Relaxed structures from a DFT study of Pt on In's site in InP (F-43m)

They can include metastable forms and reference structures, such as a clean host or a free molecule. Learned potentials proposed many of the starting structures, and made any amorphous part.

A periodic cell (In63P64Pt, charge +2, atomic moments summing to 0.6 μB), relaxed in r2SCAN+rVV10:
128
Lattice="-11.7714 0 11.7714 0 11.7714 11.7714 -11.7714 11.7714 0" pbc="T T T"
In -5.889 5.888 0.007
In -2.937 0.041 2.939
In -5.897 2.955 2.942
In -8.831 5.899 2.94
In -2.942 5.87 2.939
In -11.751 8.879 2.93
In -11.788 14.673 2.93
In -5.875 8.813 2.95
In -8.814 11.753 2.964
P -4.412 4.403 4.413
P -7.356 7.351 4.416
P -10.292 10.303 4.437
P -13.234 13.229 4.436
In -5.886 0.024 5.885
In -8.827 2.957 5.868
In -2.946 2.956 5.901
In -11.764 5.888 5.882
In -5.886 5.881 5.885
In -0.01 5.888 5.887
In -14.71 8.833 5.895
In -8.819 8.812 5.902
In -2.953 8.814 5.869
In -11.763 11.765 5.92
In -5.887 11.76 5.884
In -8.829 14.715 5.897
P -7.359 4.403 7.357
P -10.303 7.346 7.368
P -4.415 7.352 7.355
P -13.242 10.291 7.37
P -7.361 10.299 7.364
P -16.178 13.236 7.367
P -10.295 13.25 7.37
P -13.239 16.189 7.369
In -8.839 0.042 8.828
In -5.876 2.955 8.826
In -8.831 5.87 8.829
In -2.941 5.9 8.831
In -17.652 8.834 8.834
In -11.769 8.824 8.84
In -5.896 8.816 8.82
In -14.705 11.769 8.842
In -8.834 11.769 8.836
In -2.959 11.76 8.805
In -11.771 14.717 8.84
In -5.895 14.716 8.826
In -8.835 17.67 8.835
P -10.316 4.382 10.309
P -13.245 7.345 10.299
P -7.367 7.347 10.301
P -16.179 10.292 10.303
P -10.302 10.296 10.303
P -4.427 10.309 10.29
P -19.115 13.227 10.307
P -13.24 13.245 10.305
P -7.365 13.25 10.295
P -16.177 16.188 10.303
P -10.299 16.196 10.3
P -13.232 19.151 10.308
In -2.92 8.885 11.746
Pt -11.773 0.022 11.77
In -11.773 5.886 11.769
In -5.885 5.888 11.761
In -14.706 8.824 11.772
In -8.839 8.824 11.768
In -20.622 8.882 11.794
In -17.632 11.765 11.78
In -11.772 11.771 11.77
In -5.913 11.768 11.762
In -20.622 14.67 11.754
In -14.706 14.717 11.773
In -8.837 14.717 11.769
In -2.927 14.674 11.78
In -11.77 17.662 11.772
P -13.112 22.231 13.127
P -13.23 4.382 13.229
P -16.176 7.347 13.24
P -10.301 7.344 13.24
P -13.242 10.297 13.238
P -7.366 10.292 13.237
P -22.17 13.053 13.152
P -16.18 13.25 13.245
P -10.303 13.245 13.237
P -4.428 13.229 13.233
P -19.148 16.158 13.238
P -13.244 16.196 13.241
P -7.366 16.189 13.239
P -16.164 19.159 13.234
P -10.309 19.151 13.236
P -19.114 10.305 13.252
In -8.833 5.88 14.709
In -11.774 8.825 14.7
In -5.894 8.835 14.706
In -14.711 11.769 14.704
In -8.839 11.77 14.699
In -17.65 14.714 14.714
In -11.773 14.718 14.701
In -14.708 17.67 14.706
P -13.24 7.347 16.173
P -16.182 10.299 16.178
P -10.302 10.292 16.17
P -7.365 13.236 16.174
P -19.128 13.253 16.188
P -13.249 13.25 16.171
P -22.073 16.16 16.171
P -16.185 16.201 16.179
P -10.304 16.189 16.173
P -19.131 19.125 16.18
P -13.239 19.156 16.167
P -16.173 22.068 16.173
In -8.835 8.834 17.645
In -11.78 11.768 17.619
In -14.717 14.716 17.642
In -17.659 17.664 17.655
P -13.251 10.307 19.106
P -10.311 13.232 19.105
P -16.19 13.254 19.122
P -19.132 16.201 19.131
P -13.245 16.164 19.138
P -16.187 19.126 19.13
P -22.077 19.157 19.147
P -19.143 22.069 19.139
In -11.796 8.883 20.614
In -11.764 14.677 20.605
In -14.714 17.653 20.6
P -16.171 16.162 22.072
P -19.15 19.158 22.078
P -13.146 13.065 22.16
P -22.195 22.231 22.194

A periodic cell (In63P64Pt, charge +1), relaxed in r2SCAN+rVV10:
128
Lattice="-11.7714 0 11.7714 0 11.7714 11.7714 -11.7714 11.7714 0" pbc="T T T"
In -8.827 5.9 2.937
In -2.938 5.858 2.936
In -5.877 8.814 2.945
In -11.77 8.878 2.931
In -14.691 11.778 2.929
In -11.765 14.666 2.921
In -8.828 11.767 2.955
P -4.411 4.401 4.413
P -7.354 7.355 4.418
P -10.294 10.305 4.433
P -13.232 13.233 4.422
In -5.887 0.011 5.888
In -11.769 5.892 5.882
In -5.883 5.873 5.885
In -14.714 8.84 5.893
In -8.822 8.815 5.901
In -2.949 8.813 5.87
In -11.764 11.771 5.909
In -5.886 11.763 5.886
In -14.708 14.714 5.893
In -8.829 14.726 5.9
P -7.356 4.403 7.357
P -10.3 7.346 7.367
P -4.416 7.356 7.354
P -13.238 10.298 7.37
P -7.356 10.303 7.363
P -16.179 13.241 7.362
P -10.297 13.253 7.369
P -13.237 16.195 7.363
In -8.854 0.034 8.845
In -14.717 5.888 8.828
In -8.829 5.863 8.833
In -2.938 5.899 8.831
In -17.663 8.845 8.837
In -11.77 8.821 8.838
In -5.891 8.817 8.828
In -14.707 11.772 8.839
In -8.832 11.772 8.835
In -17.646 14.718 8.831
In -11.769 14.724 8.839
In -5.898 14.727 8.83
P -10.305 4.386 10.302
P -13.24 7.344 10.304
P -7.362 7.349 10.301
P -16.177 10.3 10.308
P -10.302 10.298 10.302
P -4.419 10.31 10.295
P -19.12 13.244 10.307
P -13.239 13.25 10.305
P -7.364 13.253 10.299
P -16.179 16.197 10.304
P -10.303 16.206 10.304
P -13.241 19.162 10.306
Pt -11.795 0.044 11.788
In -17.662 5.894 11.769
In -11.769 5.869 11.769
In -5.882 5.892 11.771
In -14.707 8.821 11.773
In -8.835 8.822 11.77
In -20.649 8.906 11.788
In -2.914 8.886 11.772
In -17.642 11.774 11.777
In -11.771 11.772 11.772
In -5.901 11.771 11.764
In -20.622 14.672 11.779
In -14.706 14.723 11.774
In -8.837 14.723 11.769
In -2.907 14.659 11.761
In -11.772 17.68 11.772
P -22.156 13.094 13.14
P -13.118 22.205 13.136
P -13.232 4.381 13.233
P -16.177 7.346 13.242
P -10.303 7.345 13.238
P -13.241 10.298 13.241
P -7.366 10.3 13.236
P -4.41 13.23 13.231
P -16.179 13.252 13.244
P -10.304 13.25 13.239
P -19.14 16.176 13.24
P -13.241 16.206 13.239
P -7.359 16.193 13.237
P -16.172 19.161 13.236
P -10.309 19.161 13.244
P -19.12 10.313 13.253
In -8.827 5.887 14.714
In -11.772 8.821 14.705
In -5.888 8.841 14.71
In -14.71 11.773 14.708
In -8.835 11.773 14.704
In -17.648 14.725 14.711
In -11.774 14.725 14.704
In -5.884 14.713 14.704
In -14.708 17.681 14.706
P -13.242 7.345 16.175
P -16.186 10.304 16.18
P -10.306 10.3 16.173
P -7.356 13.241 16.174
P -19.13 13.263 16.187
P -13.246 13.254 16.174
P -22.071 16.172 16.172
P -16.186 16.21 16.179
P -10.304 16.199 16.176
P -19.133 19.141 16.186
P -13.241 19.157 16.178
P -16.177 22.077 16.178
In -11.776 11.775 17.634
In -14.715 14.727 17.641
In -8.824 14.721 17.638
In -11.77 5.893 17.662
In -8.835 8.844 17.658
In -17.659 17.673 17.657
P -13.253 10.31 19.107
P -10.306 13.248 19.107
P -16.186 13.266 19.126
P -19.135 16.216 19.137
P -13.246 16.18 19.134
P -16.192 19.142 19.136
P -19.149 22.086 19.146
P -22.085 19.174 19.153
In -11.79 8.9 20.633
In -14.719 11.767 20.587
In -11.775 14.682 20.604
In -20.611 17.688 20.611
P -13.125 13.095 22.134
P -16.168 16.169 22.073
P -19.16 19.177 22.089
P -22.216 22.27 22.196

A periodic cell (In63P64Pt, charge -1), relaxed in r2SCAN+rVV10:
128
Lattice="-11.7714 0 11.7714 0 11.7714 11.7714 -11.7714 11.7714 0" pbc="T T T"
In -2.96 5.894 2.936
In -5.946 8.846 2.923
In -14.568 11.735 2.878
In -8.955 11.809 2.897
In -11.765 8.793 2.975
P -4.409 4.404 4.415
P -7.36 7.34 4.419
P -10.292 10.279 4.441
P -13.232 13.258 4.432
In -11.759 5.888 5.883
In -5.886 5.869 5.888
In -0.011 5.886 5.889
In -14.719 8.837 5.884
In -8.805 8.827 5.904
In -2.963 8.83 5.877
In -11.764 11.771 5.887
In -14.729 14.694 5.899
P -7.364 4.404 7.362
P -4.411 7.341 7.357
P -10.289 7.357 7.365
P -13.245 10.306 7.363
P -7.326 10.295 7.378
P -16.213 13.238 7.379
P -10.286 13.242 7.361
P -13.249 16.174 7.36
In -14.729 5.905 8.827
In -8.814 5.889 8.843
In -11.771 8.831 8.828
In -14.728 11.766 8.837
In -8.809 11.773 8.832
In -11.767 14.707 8.829
In -14.73 17.63 8.839
In -8.821 17.653 8.833
In -5.825 8.845 8.854
In -17.719 14.676 8.861
P -10.312 4.434 10.291
P -13.251 7.372 10.303
P -7.33 7.372 10.3
P -16.214 10.31 10.313
P -10.292 10.303 10.298
P -4.324 10.315 10.312
P -19.224 13.221 10.327
P -13.247 13.239 10.302
P -7.327 13.236 10.304
P -16.215 16.159 10.303
P -10.29 16.172 10.303
P -13.236 19.098 10.284
In -14.588 2.903 11.725
In -8.96 20.642 11.738
Pt -11.775 0.009 11.768
In -8.967 2.889 11.816
In -11.774 5.898 11.774
In -14.732 8.837 11.775
In -8.812 8.836 11.771
In -17.716 11.768 11.78
In -11.772 11.767 11.773
In -5.827 11.77 11.767
In -14.73 14.7 11.775
In -8.813 14.7 11.77
In -11.77 17.643 11.773
In -17.654 17.657 11.783
In -14.572 20.654 11.8
P -16.214 7.374 13.246
P -10.293 7.372 13.242
P -19.218 10.31 13.232
P -13.251 10.303 13.247
P -7.33 10.31 13.231
P -22.325 13.181 13.2
P -16.216 13.235 13.24
P -10.296 13.238 13.243
P -4.32 13.225 13.218
P -19.169 16.166 13.224
P -13.251 16.172 13.241
P -7.327 16.157 13.243
P -16.139 19.157 13.217
P -12.968 22.127 13.18
P -13.239 4.438 13.256
P -10.298 19.093 13.261
In -8.815 5.902 14.714
In -11.774 8.831 14.718
In -14.734 11.773 14.713
In -8.816 11.765 14.709
In -17.689 14.715 14.709
In -11.776 14.707 14.716
In -5.826 14.675 14.687
In -23.53 14.756 14.749
In -8.811 17.624 14.709
In -14.72 17.656 14.709
In -17.616 20.614 14.702
P -13.254 7.359 16.184
P -16.215 10.295 16.17
P -10.298 10.305 16.183
P -19.164 13.227 16.164
P -13.257 13.241 16.184
P -7.333 13.238 16.169
P -22.048 16.218 16.208
P -16.207 16.187 16.172
P -10.295 16.171 16.188
P -13.257 19.111 16.203
P -19.105 19.154 16.173
P -16.139 22.099 16.154
In -8.821 8.834 17.657
In -17.658 11.781 17.658
In -11.78 11.77 17.659
In -20.587 14.721 17.661
In -14.729 14.722 17.651
In -8.818 14.691 17.652
In -17.657 17.67 17.657
In -17.656 23.525 17.657
P -13.246 10.281 19.113
P -16.153 13.23 19.148
P -10.315 13.254 19.12
P -19.108 16.184 19.138
P -13.269 16.22 19.102
P -22.054 19.107 19.108
P -16.207 19.157 19.136
P -19.172 22.096 19.156
In -14.59 11.816 20.646
In -17.626 14.716 20.605
In -11.793 14.756 20.566
In -23.533 20.566 20.571
In -17.697 20.613 20.611
In -8.971 11.728 20.664
P -13.009 13.197 22.122
P -16.152 16.174 22.087
P -19.168 19.151 22.095
P -22.328 22.118 22.146
In -17.66 17.657 23.533

A periodic cell (In63P64Pt, charge -2, atomic moments summing to 0.6 μB), relaxed in r2SCAN+rVV10:
128
Lattice="-11.7714 0 11.7714 0 11.7714 11.7714 -11.7714 11.7714 0" pbc="T T T"
In -5.909 8.842 2.932
P -4.413 4.41 4.41
P -7.361 7.351 4.412
P -10.299 10.3 4.388
P -13.228 13.244 4.377
In -5.889 5.88 5.884
In -8.839 8.841 5.869
In -11.77 11.771 5.854
In -14.705 14.692 5.86
P -13.243 10.306 7.348
P -10.299 13.24 7.346
P -13.25 16.176 7.346
P -7.363 4.41 7.36
P -10.296 7.359 7.355
P -4.416 7.351 7.356
P -7.354 10.295 7.355
P -16.194 13.246 7.354
In -8.843 5.874 8.842
In -11.775 8.83 8.822
In -5.867 8.842 8.838
In -14.722 11.769 8.823
In -8.822 11.777 8.822
In -17.69 14.689 8.844
In -11.768 14.715 8.819
In -14.713 17.651 8.832
P -10.308 4.397 10.306
P -13.245 7.359 10.3
P -7.354 7.359 10.294
P -16.197 10.305 10.302
P -10.298 10.302 10.297
P -4.383 10.301 10.298
P -19.177 13.238 10.318
P -13.246 13.245 10.297
P -7.345 13.239 10.299
P -16.201 16.175 10.295
P -10.298 16.184 10.297
P -13.247 19.123 10.293
Pt -11.754 0.062 11.757
In -11.773 5.872 11.773
In -14.724 8.828 11.77
In -8.822 8.83 11.774
In -17.695 11.768 11.776
In -11.773 11.772 11.771
In -5.851 11.77 11.768
In -20.673 14.669 11.841
In -14.725 14.714 11.775
In -8.82 14.714 11.766
In -17.655 17.662 11.78
In -11.772 17.668 11.771
In -14.638 20.654 11.806
P -13.056 22.181 13.07
P -13.24 4.401 13.241
P -16.193 7.36 13.249
P -10.299 7.36 13.244
P -19.164 10.298 13.243
P -13.247 10.301 13.246
P -7.347 10.305 13.241
P -22.186 13.138 13.17
P -16.2 13.24 13.243
P -10.298 13.245 13.244
P -4.372 13.241 13.226
P -19.137 16.187 13.238
P -13.247 16.184 13.245
P -7.346 16.175 13.248
P -16.167 19.146 13.228
P -10.296 19.124 13.246
In -11.806 20.647 14.649
In -14.609 23.497 14.614
In -14.706 5.876 14.702
In -11.771 8.828 14.722
In -20.649 11.833 14.67
In -14.723 11.776 14.721
In -8.824 11.769 14.719
In -23.479 14.692 14.669
In -17.67 14.722 14.72
In -11.777 14.714 14.722
In -5.859 14.69 14.699
In -8.835 17.65 14.708
In -20.591 17.662 14.723
In -14.719 17.669 14.717
In -17.636 20.606 14.715
P -13.252 7.358 16.188
P -16.192 10.294 16.186
P -10.302 10.305 16.195
P -19.128 13.242 16.187
P -13.245 13.239 16.197
P -7.354 13.246 16.189
P -22.068 16.199 16.19
P -16.186 16.191 16.185
P -10.297 16.175 16.196
P -19.123 19.148 16.189
P -13.233 19.141 16.172
P -16.154 22.098 16.154
In -20.593 14.723 17.648
In -14.717 20.605 17.638
In -11.768 5.891 17.659
In -14.708 8.841 17.673
In -17.657 11.782 17.657
In -11.776 11.767 17.691
In -14.721 14.722 17.668
In -8.844 14.689 17.683
In -17.658 17.665 17.658
In -11.779 17.661 17.654
In -20.599 20.605 17.676
In -17.658 23.529 17.656
P -16.186 13.241 19.129
P -19.127 16.19 19.13
P -13.242 16.191 19.133
P -22.079 19.132 19.134
P -16.19 19.148 19.125
P -13.246 10.296 19.155
P -10.318 13.24 19.169
P -19.159 22.097 19.158
In -14.664 11.832 20.644
In -17.645 14.722 20.595
In -20.596 17.668 20.597
In -14.724 17.661 20.593
In -17.679 20.605 20.599
In -11.841 14.674 20.661
In -23.503 20.633 20.652
In -20.707 23.488 20.7
P -16.185 16.194 22.073
P -19.138 19.135 22.081
P -13.154 13.136 22.174
P -22.246 22.145 22.232
In -14.657 14.683 23.477
In -17.66 17.661 23.536
In -20.665 20.639 23.499

A periodic cell (In63P64Pt, atomic moments summing to 0.6 μB), relaxed in r2SCAN+rVV10:
128
Lattice="-11.7714 0 11.7714 0 11.7714 11.7714 -11.7714 11.7714 0" pbc="T T T"
In -2.938 5.865 2.934
In -5.893 8.822 2.941
In -11.764 8.89 2.904
In -14.671 11.778 2.91
P -4.411 4.404 4.416
P -7.356 7.348 4.419
P -10.287 10.304 4.425
P -13.235 13.247 4.419
In -5.887 0.003 5.886
In -11.77 5.895 5.881
In -5.884 5.872 5.888
In -14.711 8.848 5.879
In -8.821 8.818 5.895
In -2.947 8.82 5.88
In -11.765 11.774 5.89
In -5.888 11.769 5.885
In -14.712 14.708 5.893
P -7.362 4.403 7.361
P -10.299 7.35 7.367
P -4.414 7.349 7.358
P -13.239 10.307 7.363
P -7.352 10.298 7.363
P -16.191 13.243 7.366
P -10.294 13.25 7.36
P -13.242 16.19 7.36
In -14.721 5.9 8.825
In -8.834 5.863 8.84
In -17.668 8.844 8.832
In -11.771 8.831 8.833
In -5.879 8.821 8.833
In -14.715 11.773 8.836
In -8.824 11.776 8.83
In -17.669 14.704 8.841
In -11.768 14.719 8.832
In -14.711 17.66 8.837
P -10.316 4.389 10.309
P -13.244 7.36 10.304
P -7.362 7.353 10.301
P -16.19 10.307 10.309
P -10.299 10.306 10.3
P -4.405 10.311 10.29
P -19.15 13.234 10.312
P -13.243 13.25 10.303
P -7.351 13.251 10.297
P -16.191 16.187 10.304
P -10.299 16.195 10.302
P -13.236 19.148 10.3
Pt -11.779 0.058 11.78
In -17.665 5.896 11.768
In -11.776 5.879 11.774
In -5.883 5.893 11.774
In -14.717 8.831 11.774
In -8.829 8.832 11.772
In -20.649 8.891 11.757
In -2.887 8.896 11.77
In -17.666 11.773 11.781
In -11.773 11.776 11.772
In -5.875 11.777 11.765
In -20.647 14.664 11.795
In -14.716 14.718 11.777
In -8.827 14.719 11.768
In -11.771 17.67 11.772
P -13.111 22.232 13.126
P -13.235 4.39 13.238
P -16.185 7.353 13.245
P -10.303 7.359 13.239
P -13.247 10.305 13.244
P -7.354 10.31 13.233
P -22.173 13.112 13.18
P -4.4 13.245 13.234
P -16.192 13.25 13.247
P -10.301 13.25 13.24
P -19.148 16.18 13.239
P -13.243 16.195 13.241
P -7.355 16.188 13.243
P -10.301 19.147 13.24
P -16.161 19.165 13.227
P -19.14 10.306 13.251
In -8.827 5.896 14.716
In -11.774 8.829 14.712
In -5.873 8.847 14.707
In -20.608 11.79 14.714
In -14.72 11.775 14.715
In -8.83 11.773 14.708
In -23.52 14.681 14.695
In -17.658 14.73 14.714
In -11.776 14.719 14.712
In -5.878 14.708 14.708
In -14.708 17.682 14.704
In -8.831 17.66 14.711
P -13.246 7.35 16.179
P -16.192 10.298 16.183
P -10.305 10.306 16.18
P -7.357 13.243 16.182
P -19.128 13.261 16.19
P -13.251 13.251 16.183
P -22.072 16.19 16.179
P -16.186 16.215 16.176
P -10.303 16.188 16.187
P -19.125 19.151 16.178
P -13.232 19.164 16.165
P -16.168 22.09 16.169
In -14.72 14.734 17.646
In -11.77 5.895 17.663
In -8.831 8.841 17.659
In -11.781 11.772 17.652
In -20.6 14.732 17.663
In -8.833 14.706 17.659
In -17.659 17.68 17.656
P -13.253 10.303 19.121
P -10.313 13.239 19.132
P -16.19 13.263 19.119
P -19.13 16.211 19.131
P -13.246 16.185 19.137
P -22.08 19.159 19.142
P -16.187 19.152 19.125
P -19.146 22.084 19.141
In -11.762 8.885 20.63
In -14.705 11.793 20.593
In -8.874 11.762 20.633
In -17.659 14.732 20.599
In -11.797 14.671 20.627
In -20.606 17.681 20.605
P -16.175 16.188 22.072
P -19.149 19.161 22.081
P -13.165 13.107 22.157
P -22.21 22.214 22.189
In -14.678 14.676 23.513

A periodic cell (In63P64Pt, charge +2, atomic moments summing to 0.6 μB), relaxed in r2SCAN+rVV10:
128
Lattice="-11.7714 0 11.7714 0 11.7714 11.7714 -11.7714 11.7714 0" pbc="T T T"
Pt -0.007 0.008 0.004
In -5.889 5.888 0.002
In -8.85 8.868 0.021
In -2.935 0.027 2.937
In -5.897 2.951 2.944
In -8.827 5.892 2.944
In -2.943 5.869 2.942
In -5.873 8.811 2.947
In -11.752 8.862 2.934
In -8.837 11.753 2.939
In -11.789 14.682 2.935
P -4.413 4.403 4.413
P -7.355 7.354 4.417
P -10.297 10.305 4.433
P -13.24 13.233 4.429
In -5.886 0.01 5.885
In -11.768 5.887 5.882
In -5.885 5.875 5.886
In -0.004 5.887 5.888
In -14.712 8.836 5.894
In -8.822 8.81 5.902
In -2.948 8.812 5.87
In -11.77 11.769 5.914
In -5.887 11.764 5.884
In -14.718 14.723 5.901
In -8.833 14.715 5.899
P -7.359 4.402 7.357
P -10.306 7.344 7.367
P -4.416 7.355 7.354
P -13.242 10.295 7.37
P -7.359 10.302 7.361
P -16.184 13.236 7.361
P -10.3 13.246 7.369
P -13.236 16.191 7.364
In -8.838 0.031 8.831
In -5.873 2.951 8.826
In -14.712 5.887 8.83
In -8.828 5.869 8.828
In -2.945 5.892 8.828
In -17.652 8.837 8.831
In -11.771 8.824 8.838
In -5.898 8.812 8.824
In -0.023 8.867 8.842
In -14.709 11.771 8.837
In -8.835 11.769 8.836
In -2.937 11.755 8.83
In -11.772 14.716 8.839
In -5.898 14.716 8.83
In -8.839 17.669 8.836
P -10.311 4.389 10.306
P -13.24 7.347 10.303
P -7.366 7.346 10.304
P -16.178 10.295 10.302
P -10.303 10.296 10.302
P -4.426 10.307 10.296
P -19.118 13.234 10.302
P -13.241 13.243 10.303
P -7.365 13.246 10.299
P -16.18 16.191 10.306
P -10.303 16.195 10.303
P -13.238 19.147 10.304
In -8.838 2.914 11.754
In -11.772 5.88 11.769
In -5.884 5.887 11.767
In -14.706 8.824 11.77
In -8.837 8.824 11.769
In -2.929 8.863 11.75
In -17.636 11.769 11.773
In -11.772 11.77 11.77
In -5.909 11.769 11.768
In -14.706 14.716 11.771
In -8.837 14.716 11.77
In -2.931 14.681 11.784
In -11.772 17.662 11.771
P -22.188 13.098 13.121
P -13.118 22.209 13.124
P -13.233 4.388 13.232
P -16.177 7.345 13.237
P -10.304 7.348 13.236
P -19.117 10.306 13.247
P -13.241 10.296 13.238
P -7.367 10.295 13.238
P -16.178 13.246 13.242
P -10.303 13.243 13.238
P -4.424 13.232 13.238
P -19.143 16.168 13.245
P -13.241 16.195 13.238
P -7.363 16.19 13.236
P -10.307 19.146 13.24
P -16.172 19.154 13.241
In -8.835 5.884 14.707
In -11.773 8.824 14.702
In -5.893 8.836 14.708
In -14.709 11.769 14.704
In -8.835 11.772 14.704
In -17.647 14.715 14.709
In -11.772 14.717 14.702
In -14.707 17.668 14.704
P -13.238 7.345 16.175
P -16.184 10.303 16.181
P -10.302 10.295 16.17
P -13.244 13.247 16.172
P -7.36 13.236 16.18
P -19.141 13.252 16.174
P -22.068 16.166 16.171
P -16.186 16.202 16.178
P -10.307 16.191 16.177
P -19.132 19.127 16.179
P -13.245 19.153 16.172
P -16.174 22.067 16.172
In -8.832 8.835 17.645
In -11.773 11.77 17.626
In -14.714 14.716 17.639
In -8.825 14.724 17.64
In -17.659 17.664 17.654
P -13.246 10.308 19.111
P -10.305 13.236 19.11
P -16.175 13.253 19.136
P -19.133 16.201 19.131
P -13.251 16.169 19.137
P -16.187 19.128 19.129
P -22.072 19.158 19.143
P -19.144 22.069 19.139
In -11.758 14.687 20.6
P -16.171 16.166 22.066
P -19.148 19.158 22.073
P -13.119 13.102 22.178
P -22.199 22.226 22.194

A periodic cell (In26P27Pt, charge +2, net moment 1 μB), relaxed in HSE06:
54
Lattice="-8.8286 0 8.8286 0 8.8286 8.8286 -8.8286 8.8286 0" pbc="T T T"
In -5.891 5.916 0.038
In -5.889 2.961 2.934
In -2.941 5.849 2.941
In -8.792 5.913 2.949
In -2.948 0.062 2.958
In -5.858 8.781 2.979
In -8.859 11.737 2.951
P -4.411 4.391 4.417
P -7.349 7.346 4.45
P -10.286 10.277 4.453
In -5.879 0.062 5.872
In -2.937 2.961 5.897
In -5.882 5.849 5.891
In -11.761 5.876 5.9
In -0.038 5.918 5.887
In -8.818 8.812 5.926
In -2.965 8.789 5.855
In -5.891 11.766 5.901
P -7.369 4.373 7.367
P -10.292 7.329 7.369
P -4.433 7.351 7.353
P -13.215 10.275 7.369
P -7.356 10.3 7.367
P -10.286 13.248 7.37
Pt -8.827 0.005 8.832
In -5.891 2.905 8.796
In -8.826 5.867 8.831
In -2.932 5.92 8.791
In -11.742 8.811 8.838
In -5.91 8.814 8.825
In -8.825 11.769 8.832
In -2.938 11.735 8.855
P -16.277 10.087 10.219
P -10.17 16.328 10.196
P -10.286 4.373 10.292
P -13.217 7.347 10.309
P -7.359 7.33 10.293
P -10.296 10.3 10.295
P -4.435 10.278 10.293
P -13.239 13.231 10.294
P -7.365 13.25 10.295
In -8.833 8.814 11.734
In -5.894 5.876 11.761
In -11.762 11.765 11.761
P -10.302 7.35 13.214
P -13.242 10.315 13.244
P -7.366 10.279 13.211
P -10.3 13.234 13.239
P -13.241 16.161 13.245
P -16.184 13.232 13.251
In -8.803 11.739 14.705
P -13.243 13.233 16.194
P -10.203 10.101 16.27
P -16.3 16.329 16.306

A periodic cell (In26P27Pt, charge +1), relaxed in HSE06:
54
Lattice="-8.8286 0 8.8286 0 8.8286 8.8286 -8.8286 8.8286 0" pbc="T T T"
In -2.927 0.06 2.933
In -2.92 5.806 2.926
In -8.806 5.958 2.925
In -8.809 11.696 2.942
In -5.807 8.77 3.026
P -4.41 4.375 4.418
P -7.331 7.327 4.466
P -10.28 10.274 4.452
In -3.01 8.786 5.814
In -5.901 0.06 5.897
In -5.899 5.806 5.913
In -11.769 5.879 5.891
In -8.811 8.803 5.922
In -11.755 11.783 5.904
In -5.896 11.788 5.901
P -4.45 7.337 7.34
P -7.378 4.318 7.379
P -10.286 7.318 7.372
P -13.21 10.273 7.376
P -7.36 10.307 7.367
P -10.288 13.266 7.366
Pt -8.827 0.159 8.831
In -8.827 5.834 8.83
In -2.908 5.965 8.803
In -11.739 8.802 8.845
In -5.914 8.807 8.819
In -14.726 11.692 8.845
In -2.935 11.7 8.806
In -8.824 11.79 8.833
In -14.742 5.961 8.854
P -10.13 16.376 10.154
P -10.275 4.318 10.283
P -13.197 7.329 10.325
P -7.367 7.32 10.289
P -16.192 10.014 10.305
P -10.293 10.307 10.294
P -4.439 10.278 10.285
P -13.232 13.25 10.281
P -7.361 13.269 10.299
In -8.84 8.807 11.739
In -5.888 5.879 11.767
In -11.76 11.788 11.757
In -5.898 11.785 11.757
P -10.318 7.335 13.201
P -13.242 10.341 13.244
P -7.373 10.28 13.212
P -10.29 13.255 13.23
P -13.242 16.186 13.244
P -16.198 13.252 13.256
In -8.852 5.962 14.74
In -8.854 11.705 14.712
P -10.287 10.043 16.186
P -13.254 13.254 16.203
P -16.341 16.377 16.347

A periodic cell (In26P27Pt, net moment 1 μB), relaxed in HSE06:
54
Lattice="-8.8286 0 8.8286 0 8.8286 8.8286 -8.8286 8.8286 0" pbc="T T T"
In -5.923 5.941 0.023
In -2.866 0.035 2.891
In -8.8 5.931 2.928
In -2.928 5.864 2.938
In -5.87 2.936 2.95
P -4.404 4.4 4.423
P -7.328 7.349 4.443
P -10.27 10.298 4.428
In -11.774 5.91 5.889
In -5.878 5.864 5.912
In -8.806 8.825 5.903
In -11.769 11.768 5.895
In -5.95 0.036 5.952
P -7.363 4.381 7.375
P -10.29 7.357 7.371
P -4.402 7.359 7.352
P -13.242 10.295 7.387
P -7.342 10.31 7.365
P -10.293 13.238 7.362
Pt -8.83 0.122 8.83
In -8.822 5.88 8.836
In -2.884 5.947 8.823
In -11.764 8.824 8.85
In -5.876 8.826 8.825
In -8.818 11.782 8.838
In -14.742 11.743 8.87
P -10.084 16.303 10.146
P -10.28 4.38 10.296
P -13.232 7.353 10.326
P -7.351 7.358 10.302
P -16.235 10.131 10.275
P -10.297 10.311 10.309
P -4.393 10.298 10.285
P -7.342 13.237 10.317
P -13.227 13.273 10.295
In -14.694 8.845 11.804
In -8.834 8.827 11.77
In -17.616 11.752 11.762
In -11.768 11.799 11.776
In -14.698 14.738 11.782
P -10.308 7.354 13.238
P -13.237 10.331 13.248
P -7.373 10.302 13.249
P -10.296 13.278 13.237
P -16.178 13.274 13.26
P -13.236 16.238 13.251
In -11.775 8.856 14.698
In -14.704 11.799 14.724
In -8.866 11.761 14.731
In -8.839 5.938 14.751
P -10.242 10.159 16.219
P -13.248 13.278 16.202
P -16.368 16.304 16.374
In -11.736 11.752 17.618

A periodic cell (In26P27Pt, charge -1), relaxed in HSE06:
54
Lattice="-8.8286 0 8.8286 0 8.8286 8.8286 -8.8286 8.8286 0" pbc="T T T"
In -11.637 8.829 2.844
In -8.804 5.887 2.925
In -5.854 2.9 2.961
P -4.408 4.405 4.42
P -7.334 7.354 4.412
P -10.262 10.31 4.397
In -8.881 2.963 5.926
In -11.787 5.923 5.879
In -5.865 5.903 5.9
In -8.81 8.829 5.878
In -11.795 11.729 5.878
In -8.841 14.715 5.917
P -10.31 13.187 7.344
P -7.352 4.428 7.366
P -10.301 7.378 7.365
P -4.364 7.361 7.356
P -13.287 10.3 7.395
P -7.332 10.296 7.355
In -11.7 2.948 8.77
In -8.822 5.908 8.835
In -11.797 8.829 8.848
In -5.846 8.829 8.822
Pt -17.634 8.866 8.848
In -8.822 11.754 8.834
In -11.694 14.737 8.831
In -5.948 14.733 8.835
In -14.765 11.784 8.898
P -10.052 16.22 10.126
P -16.289 10.225 10.244
P -10.291 4.428 10.307
P -13.28 7.36 10.314
P -7.342 7.379 10.307
P -10.31 10.297 10.316
P -4.356 10.301 10.278
P -7.335 13.188 10.325
P -13.223 13.282 10.308
In -14.759 8.902 11.749
In -11.78 5.904 11.768
In -8.836 8.828 11.793
In -17.594 11.803 11.753
In -11.784 11.788 11.792
In -14.683 14.758 11.792
P -10.308 13.277 13.243
P -10.31 7.353 13.261
P -13.232 10.293 13.255
P -7.381 10.308 13.274
P -16.155 13.282 13.262
P -13.232 16.276 13.252
In -14.683 11.788 14.712
In -6.006 8.827 14.825
In -11.704 8.906 14.76
P -13.241 13.278 16.198
P -10.167 10.211 16.278
P -16.417 16.216 16.373
